Computed properties of Zr4BNS2 (P-3m1)

This crystal was built from Ti4BNS2 (P-3m1; itself made from Nb2SC by substitution) by replacing Ti by Zr.

PBEsol: plane-wave DFT (VASP), gave the structure
PET-OMat-S: machine-learned potential, relaxed for itself

Computing times, on virtual CPUs of a shared server
Method | k-points | One run
PBEsol (VASP) | 13×13×3 | 3.8 min on 1 CPU
PET-OMat-S | n/a | under 1 s on 1 CPU
One run is the wall time to compute the 8-atom cell from scratch, at fixed geometry with those k-points, plus any analysis of its bands, orbitals and charges, which differs between methods.

The density of states is a broadened average over interpolated bands, and can be 20% or more from the value at the Fermi level itself. The orbitals' densities at the program's own Fermi level add up to more than the PBEsol density of states. Two such values in three are over 10% too low, and some by half. The formation energy's elemental references include the S8 molecule.

data_Zr4BNS2
_symmetry_space_group_name_H-M 'P-3m1'
_symmetry_Int_Tables_number 164
_cell_length_a 3.42
_cell_length_b 3.42
_cell_length_c 12.02
_cell_angle_alpha 90
_cell_angle_beta 90
_cell_angle_gamma 120
loop_
_atom_site_label
_atom_site_fract_x
_atom_site_fract_y
_atom_site_fract_z
B1 0 0 0
N1 0 0 0.5
S1 0.6667 0.3333 0.2568
Zr1 0.3333 0.6667 0.1084
Zr2 0.3333 0.6667 0.4039

At 0 K, PET-OMat-S finds no imaginary vibration in a supercell of 32 atoms.

Formation energy (eV/atom): PBEsol gives −1.587, PET-OMat-S gives −1.462
Volume per atom (Å³): PBEsol gives 15.22, PET-OMat-S gives 15.75
Bulk modulus (GPa): PET-OMat-S gives 152
Density of states at E_F (states/eV per atom): PBEsol gives 0.15

It has no band gap in PBEsol, and the states at the Fermi level are mainly Zr d.